Crystal record: NbRuN2 (Pmc21)

This crystal was derived from NbMoN2 (Pmc21; itself made from NbN by substitution) by replacing Mo by Ru.

r2SCAN: meta-GGA DFT (our DFT code), gave the structure
PBEsol: plane-wave DFT (our DFT code), relaxed for itself

Computing times, on virtual CPUs of a shared AMD EPYC server
Method | k-points | One run
r2SCAN (our DFT code) | 13×6×7 | 1.7 min on 1 CPU
PBEsol (our DFT code) | 13×6×7 | 66 s on 1 CPU
MS1 (VASP) | 13×6×7 | not given
r2SCAN+D3(BJ)+SOC (our DFT code) | 13×6×7 | 2.6 min on 2 CPUs
HSE06 (our DFT code) | 11×5×6 | 2.2 min on 4 CPUs
One run is the wall time to compute the 8-atom cell from scratch, at fixed geometry with those k-points, plus any analysis of its bands, orbitals and charges, which differs between methods.

The resistivity is only the part that phonons cause in a perfect, ordered crystal, by the Boltzmann equation with harmonic phonons and no thermal expansion. In tests, half of 74 compounds measured 1.1 to 2 times r2SCAN's value, or 1.2 to 2.1 times PBEsol's, in part from their defects. A quarter measured more, carbides often several times as much, and a few about a third less than was computed. The mean over directions is the inverse of the mean conductivity, and is near a polycrystal's value.

The crystal is orthorhombic (Pmc21). Its primitive cell in extended XYZ format, in Å:
8
Lattice="2.7845 0 0 0 6.5086 0 0 0 5.2973" pbc="T T T"
N 0 0.172 5.012
N 0 2.436 1.499
N 0 4.072 4.148
N 0 6.337 2.364
Nb 1.392 0.78 1.129
Nb 1.392 5.728 3.777
Ru 1.392 3.024 2.954
Ru 1.392 3.485 0.306

Formation energy (eV/atom): r2SCAN gives −0.413, PBEsol gives −0.401
Volume per atom (Å³): r2SCAN gives 12.00, PBEsol gives 11.49
Resistivity from phonons at 300 K (mean over directions), in μΩ cm: PBEsol gives 75.7
Bulk modulus (GPa): PBEsol gives 124

It has no band gap in r2SCAN. It has none in HSE06 either. The machine-learned potential SevenNet-0 disagrees on the formation energy, giving −0.244 eV/atom.

At 0 K, r2SCAN finds an imaginary vibration in a supercell of 160 atoms, which may only come from too few k-points, though PBEsol finds no imaginary vibration in a supercell of 160 atoms.